Relaxed structures: Gd2MnCo2

In Gd2MnCo2, every Co atom was replaced by Fe or Ni. Each began in the structure of Gd2MnCo2, and the atoms and the lattice relaxed within its symmetry.

Gd2MnCo2 (Immm), spin-polarized, relaxed in PBEsol:
{"group": "Immm", "cell": {"a": 3.921, "b": 5.193, "c": 8.453}, "sites": [["Co", "4g", 0, 0.2532, 0], ["Gd", "4i", 0, 0, 0.3017], ["Mn", "2b", 0, 0.5, 0.5]]}

Gd2MnCo2 (Immm), spin-polarized, relaxed in r2SCAN:
{"group": "Immm", "cell": {"a": 4.031, "b": 5.462, "c": 8.672}, "sites": [["Co", "4g", 0, 0.2826, 0], ["Gd", "4i", 0, 0, 0.296], ["Mn", "2b", 0, 0.5, 0.5]]}

Gd2MnCo2 (Immm), spin-polarized, relaxed in HSE06 (doubtful: it relaxed to a cell whose proportions differ from the given one's by over 8%):
{"group": "Immm", "cell": {"a": 4.408, "b": 5.577, "c": 8.627}, "sites": [["Co", "4g", 0, 0.2309, 0], ["Gd", "4i", 0, 0, 0.305], ["Mn", "2b", 0, 0.5, 0.5]]}

Gd2MnNi2 (Immm), spin-polarized, relaxed in r2SCAN:
{"group": "Immm", "cell": {"a": 4.15, "b": 5.457, "c": 8.42}, "sites": [["Gd", "4i", 0, 0, 0.2986], ["Mn", "2b", 0, 0.5, 0.5], ["Ni", "4g", 0, 0.2618, 0]]}

Gd2MnNi2 (Immm), spin-polarized, relaxed in HSE06 (doubtful: it relaxed to a cell whose proportions differ from the given one's by over 8%):
{"group": "Immm", "cell": {"a": 4.218, "b": 5.681, "c": 8.305}, "sites": [["Gd", "4i", 0, 0, 0.2981], ["Mn", "2b", 0, 0.5, 0.5], ["Ni", "4g", 0, 0.2639, 0]]}
